Computed properties of ScHfTi2P2 (I4mm)

ScHfTi2P2 was modelled from ScZrTi2P2 (I4mm) by replacing Zr by Hf.

The DFT code relaxed the cell in r2SCAN, with the DFT code's soft PAW datasets, plane waves to 500 eV, Gaussian smearing of 0.1 eV. A copy was also relaxed with PBEsol.

Computing times, on virtual CPUs of a shared AMD EPYC server
Method | k-points | One run
r2SCAN | 9×9×9 | 65 s on 1 CPU
PBEsol | 9×9×9 | 34 s on 1 CPU
HSEsol | 7×7×7 | 62 s on 4 CPUs
PBEsol+DMFT (w2dynamics) | 10×10×10 | not given
One run is the wall time to compute the 6-atom cell from scratch, at fixed geometry with those k-points, plus any analysis of its bands, orbitals and charges, which differs between methods. DMFT's k-points and times are for primitive cells, which can have fewer atoms, and one run covers its bands and all the iterations of its loop.

The formation energy's elemental references include orthorhombic P. The plasma energy is the unscreened one, from the bands' slopes on the Fermi surface, which was sampled on a fine grid of its own, and not on the k-mesh. It is not the plasmon's energy, which is shifted by transitions between bands. Among metals that have been measured, Drude fits to optical data mostly come within 10% of such values for simple and noble metals. They are up to about 40% lower for transition metals and their compounds, and lower still for strongly correlated ones. The mean over directions is a root mean square, and can be far from the value in any one direction: here the values in the basal plane and along c differ by a factor of up to 1.7. Spin-orbit coupling can matter with Hf: in tests on metals with 5d elements, it lowered the plasma energy by 5% typically and 17% at most. The resistivity is only the part that phonons cause in a perfect, ordered crystal, by the Boltzmann equation with harmonic phonons and no thermal expansion. In tests, half of 74 compounds measured 1.1 to 2 times r2SCAN's value, or 1.2 to 2.1 times PBEsol's, in part from their defects. A quarter measured more, carbides often several times as much, and a few about a third less than was computed. Spin-orbit coupling is left out, and can matter with Hf: in tests with Ta, W, Re, Ir and Pt, leaving it out put the resistivity 4 to 36% low. The mean over directions is the inverse of the mean conductivity, and is near a polycrystal's value.

The crystal is tetragonal (I4mm). Its primitive cell in fractional coordinates:
a, b, c = 3.689, 3.689, 7.63 Å; α, β, γ = 103.99°, 76.01°, 90°
P 0.5486 0.4514 0.9028
P 0.8095 0.1905 0.381
Sc 0.9993 0.0007 0.0014
Ti 0.6794 0.8206 0.6412
Ti 0.1794 0.3206 0.6412
Hf 0.3576 0.6424 0.2849

Property | r2SCAN | PBEsol
Formation energy (eV/atom) | −1.223 | −1.210
Volume per atom (Å³) | 16.26 | 15.80
Resistivity from phonons at 300 K (mean over directions), in μΩ cm | 26.2 | 29.9
Drude plasma energy (mean over directions), in eV | 3.75 | 3.78

It has no band gap in r2SCAN. It has none in HSEsol either. Dynamical mean-field theory (PBEsol+DMFT in w2dynamics; U = 3.7 eV and J = 0.57 eV on Ti d; a static U of 2 eV on P p) describes the paramagnet at 600 K. Such results depend on U and J, and some true Mott insulators stay metals. The paramagnet is a Fermi liquid. It has a mass enhancement of 1.2 and no large unscreened d moment.

At 0 K, r2SCAN finds no imaginary vibration in a supercell of 384 atoms.